Relaxed structures: TiSnS4

In strained TiSnS4, one S atom in 16 (next to 3 Ti) was replaced by P or As. All runs used one cell of 24 atoms, in which the atoms and the lattice normal to the strained plane relaxed.

TiSnS4 (P-3m1), under -1.2% of biaxial strain in the (0001) plane, relaxed in PBE+D3(BJ) (GPAW):
{"group": "P-3m1", "cell": {"a": 3.488, "c": 11.41}, "sites": [["S", "2d", "1/3", "2/3", 0.3793], ["S", "2d", "1/3", "2/3", 0.8653], ["Sn", "1a", 0, 0, 0], ["Ti", "1b", 0, 0, 0.5]]}

P substituting for S (next to 3 Ti) in TiSnS4 (P-3m1), under -1.2% of biaxial strain in the (0001) plane, 1 in 16, relaxed in PBE+D3(BJ) (GPAW):
{"group": "P3m1", "cell": {"a": 6.976, "c": 11.147}, "sites": [["P", "1a", 0, 0, 0.3705], ["S", "1a", 0, 0, 0.864], ["S", "1b", "1/3", "2/3", 0.139], ["S", "1b", "1/3", "2/3", 0.6219], ["S", "3d", 0.3319, 0.1659, 0.1406], ["S", "3d", 0.3336, 0.1668, 0.6214], ["S", "3d", 0.5003, 0.0006, 0.8639], ["S", "3d", 0.5009, 0.0018, 0.3753], ["Sn", "1c", "2/3", "1/3", 0.0026], ["Sn", "3d", 0.1666, 0.3333, 0.0016], ["Ti", "1c", "2/3", "1/3", 0.4972], ["Ti", "3d", 0.1659, 0.3317, 0.4987]]}

As substituting for S (next to 3 Ti) in TiSnS4 (P-3m1), under -1.2% of biaxial strain in the (0001) plane, 1 in 16, relaxed in PBE+D3(BJ) (GPAW):
{"group": "P3m1", "cell": {"a": 6.976, "c": 11.193}, "sites": [["As", "1a", 0, 0, 0.3595], ["S", "1a", 0, 0, 0.8651], ["S", "1b", "1/3", "2/3", 0.1388], ["S", "1b", "1/3", "2/3", 0.624], ["S", "3d", 0.0004, 0.5002, 0.8642], ["S", "3d", 0.3322, 0.1661, 0.6209], ["S", "3d", 0.3332, 0.1666, 0.14], ["S", "3d", 0.5009, 0.0018, 0.3763], ["Sn", "1c", "2/3", "1/3", 0.001], ["Sn", "3d", 0.1667, 0.3334, 0.002], ["Ti", "1c", "2/3", "1/3", 0.4988], ["Ti", "3d", 0.1687, 0.3373, 0.5008]]}
